PrMn4Cu3O12 (Im-3)

The starting structure is Materials Project mp-559926.

VASP relaxed the atoms and the lattice in PBE+U, with PBE PAW potentials (O, Mn_pv, Cu, Pr_3), a 520 eV cutoff, Gaussian smearing of 0.05 eV, U = 3.9 eV on Mn d and 4×4×4 k-points along the computed cell's own vectors. r2SCAN was run once at that geometry, with no U, from the same starting spins. The spins are collinear and spin–orbit coupling is left out, so no moment has an orbital part. An atom's moment is the part within a sphere round it, so the atoms' moments needn't add up to the cell's. In a test, such moments on V to Ni lay typically 0.2 to 0.4 μB from measured ordered moments. In a test, a search of spin orders like the one below ended with antiparallel spins for three in four known antiferromagnets, and with parallel ones for seven in eight ferromagnets.

Computing times, on virtual CPUs of a shared server
Method | k-points | Work | Runs | Total CPU time
PBE+U (VASP) | 4×4×4 | 1 cell of 20 atoms, relaxed | 5 | 95 min
r2SCAN (VASP) | 4×4×4 | 1 cell of 20 atoms, fixed geometry | 1 | 16 min
A total includes any relaxation, mostly from another method's geometry, and further runs for band edges, spin states, other properties or references, whose cells and meshes can differ.

The 4f electrons of Pr are frozen in the core, as in Pr³⁺, so no computed moment includes theirs. By Hund's rules the free ion has 3.2 μB, from spin and orbit together, and a crystal's field can lower that. In a metal, r2SCAN tends to overstate moments. The PBE+U formation energy is against the pure elements, each relaxed by the same method but with no U on Mn. It includes the fitted corrections of Wang et al. (2021) that the Materials Project uses: −0.687 eV for each O and −1.668 eV for each Mn. In a test on known compounds, such values lay typically 0.05 eV per atom from measured enthalpies, and over 0.18 in one case of ten. It doesn't show whether the crystal is stable against other compounds.

The crystal is cubic (Im-3). Its 20-atom cell in fractional coordinates:
a, b, c = 6.467, 6.467, 6.467 Å; α, β, γ = 109.47°, 109.47°, 109.47°
O 0.1713 0.4779 0.3067
O 0.3067 0.8287 0.1354
O 0.5221 0.6933 0.8287
O 0.4779 0.3067 0.1713
O 0.6933 0.8287 0.5221
O 0.3067 0.1713 0.4779
O 0.8287 0.5221 0.6933
O 0.8646 0.6933 0.1713
O 0.1354 0.3067 0.8287
O 0.8287 0.1354 0.3067
O 0.6933 0.1713 0.8646
O 0.1713 0.8646 0.6933
Mn 0.5 0.5 0.5
Mn 0.5 0 0
Mn 0 0 0.5
Mn 0 0.5 0
Cu 0 0.5 0.5
Cu 0.5 0.5 0
Cu 0.5 0 0.5
Pr 0 0 0

Spin moments in μB, without the 4f electrons of Pr, in the same order of atoms:
PBE+U: −0.04 −0.04 −0.04 −0.04 −0.04 −0.04 −0.04 −0.04 −0.04 −0.04 −0.04 −0.04 3.79 3.79 3.79 3.79 0.28 0.28 0.28 0.00
r2SCAN: 0.03 0.03 0.03 0.03 0.03 0.03 0.03 0.03 0.03 0.03 0.03 0.03 3.40 3.40 3.40 3.40 0.53 0.53 0.53 0.00

Net spin moment of the 20-atom cell, without the 4f electrons of Pr: PBE+U gives 15.94 μB, r2SCAN gives 16.00 μB
Formation energy: PBE+U gives −1.838 eV/atom
Volume: PBE+U gives 10.41 Å³ per atom

In PBE+U the state given has parallel spins, and no gap or one of under 0.1 eV. Its spins started with sizes of 5 μB on Mn and 1 μB on Cu. The crystal was first relaxed from a start with parallel spins, and two other patterns of signs were then tried at that geometry. The first state is the one given. The nearest other had antiparallel spins that don't cancel, with a net moment of 5.63 μB for this cell, and lay 115 meV per atom of Mn above it. An order that wasn't tried may lie lower. The relaxation kept the symmetry of the atoms and their starting spins. Any distortions of under 0.02 Å were then averaged out.